Relaxed structures: Ti3S

Superlattices of Ti3S and Ti3Te were built with (001) interfaces. Each has n planes of S and then n of Te, and n was varied. Each stands free: its atoms and lattice relaxed, so the two kinds of layer share one in-plane lattice. The two pure crystals are given unstrained, in the same structure.

Ti3S (Cmcm), relaxed in PBEsol:
{"group": "Cmcm", "cell": {"a": 3.314, "b": 9.238, "c": 7.605}, "sites": [["S", "4c", 0, 0.2366, 0.25], ["Ti", "4c", 0, 0.0543, 0.75], ["Ti", "8f", 0, 0.3602, 0.5467]]}

Ti3S (Cmcm), relaxed in r2SCAN+SOC:
{"group": "Cmcm", "cell": {"a": 3.343, "b": 9.343, "c": 7.687}, "sites": [["S", "4c", 0, 0.2345, 0.25], ["Ti", "4c", 0, 0.0552, 0.75], ["Ti", "8f", 0, 0.3605, 0.5452]]}

Ti3S (Cmcm), relaxed in HSE06:
{"group": "Cmcm", "cell": {"a": 3.335, "b": 9.311, "c": 7.623}, "sites": [["S", "4c", 0, 0.2334, 0.25], ["Ti", "4c", 0, 0.0565, 0.75], ["Ti", "8f", 0, 0.3602, 0.5446]]}

Ti6TeS (Amm2), 1 + 1 superlattice, relaxed in PBEsol:
{"group": "Amm2", "cell": {"a": 7.986, "b": 3.396, "c": 9.603}, "sites": [["S", "2a", 0, 0, 0.2339], ["Te", "2b", 0.5, 0, 0.7629], ["Ti", "2a", 0, 0, 0.9427], ["Ti", "2b", 0.5, 0, 0.0467], ["Ti", "4c", 0.1898, 0, 0.6388], ["Ti", "4c", 0.2714, 0, 0.3682]]}

Ti6TeS (Amm2), 1 + 1 superlattice, relaxed in r2SCAN+SOC:
{"group": "Amm2", "cell": {"a": 8.064, "b": 3.436, "c": 9.686}, "sites": [["S", "2a", 0, 0, 0.231], ["Te", "2b", 0.5, 0, 0.7653], ["Ti", "2a", 0, 0, 0.9427], ["Ti", "2b", 0.5, 0, 0.049], ["Ti", "4c", 0.1922, 0, 0.6381], ["Ti", "4c", 0.2709, 0, 0.368]]}

Ti6TeS (Amm2), 1 + 1 superlattice, relaxed in HSE06:
{"group": "Amm2", "cell": {"a": 8.004, "b": 3.431, "c": 9.626}, "sites": [["S", "2a", 0, 0, 0.2294], ["Te", "2b", 0.5, 0, 0.7671], ["Ti", "2a", 0, 0, 0.9413], ["Ti", "2b", 0.5, 0, 0.0509], ["Ti", "4c", 0.1938, 0, 0.6384], ["Ti", "4c", 0.2705, 0, 0.3673]]}

Ti6TeS (C2/m), 2 + 2 superlattice, relaxed in PBEsol:
{"group": "C2/m", "cell": {"a": 9.597, "b": 3.384, "c": 16.012, "beta": 90.23}, "sites": [["S", "4i", 0.2392, 0, 0.8839], ["Te", "4i", 0.2297, 0, 0.3674], ["Ti", "4i", 0.0531, 0, 0.6418], ["Ti", "4i", 0.0537, 0, 0.1149], ["Ti", "4i", 0.1258, 0.5, 0.4833], ["Ti", "4i", 0.1288, 0.5, 0.2507], ["Ti", "4i", 0.1413, 0.5, 0.9767], ["Ti", "4i", 0.1424, 0.5, 0.789]]}

Ti6TeS (C2/m), 2 + 2 superlattice, relaxed in r2SCAN+SOC:
{"group": "C2/m", "cell": {"a": 9.682, "b": 3.427, "c": 16.15, "beta": 90.19}, "sites": [["S", "4i", 0.2361, 0, 0.8836], ["Te", "4i", 0.2287, 0, 0.3676], ["Ti", "4i", 0.0541, 0, 0.1152], ["Ti", "4i", 0.0542, 0, 0.6407], ["Ti", "4i", 0.1267, 0.5, 0.4833], ["Ti", "4i", 0.1297, 0.5, 0.251], ["Ti", "4i", 0.1409, 0.5, 0.9778], ["Ti", "4i", 0.1411, 0.5, 0.7878]]}

Ti6TeS (C2/m), 2 + 2 superlattice, relaxed in HSE06:
{"group": "C2/m", "cell": {"a": 9.627, "b": 3.428, "c": 15.999, "beta": 90.14}, "sites": [["S", "4i", 0.2331, 0, 0.8834], ["Te", "4i", 0.2286, 0, 0.3675], ["Ti", "4i", 0.0544, 0, 0.6387], ["Ti", "4i", 0.0572, 0, 0.1158], ["Ti", "4i", 0.1287, 0.5, 0.483], ["Ti", "4i", 0.1314, 0.5, 0.2512], ["Ti", "4i", 0.14, 0.5, 0.787], ["Ti", "4i", 0.1406, 0.5, 0.9789]]}

Ti3Te (Cmcm), relaxed in PBEsol:
{"group": "Cmcm", "cell": {"a": 3.471, "b": 9.856, "c": 8.389}, "sites": [["Te", "4c", 0, 0.2314, 0.25], ["Ti", "4c", 0, 0.0514, 0.75], ["Ti", "8f", 0, 0.3723, 0.5343]]}

Ti3Te (Cmcm), relaxed in r2SCAN+SOC:
{"group": "Cmcm", "cell": {"a": 3.525, "b": 9.953, "c": 8.435}, "sites": [["Te", "4c", 0, 0.23, 0.25], ["Ti", "4c", 0, 0.0528, 0.75], ["Ti", "8f", 0, 0.3718, 0.5341]]}

Ti3Te (Cmcm), relaxed in HSE06:
{"group": "Cmcm", "cell": {"a": 3.521, "b": 9.908, "c": 8.349}, "sites": [["Te", "4c", 0, 0.2286, 0.25], ["Ti", "4c", 0, 0.0542, 0.75], ["Ti", "8f", 0, 0.3708, 0.5336]]}
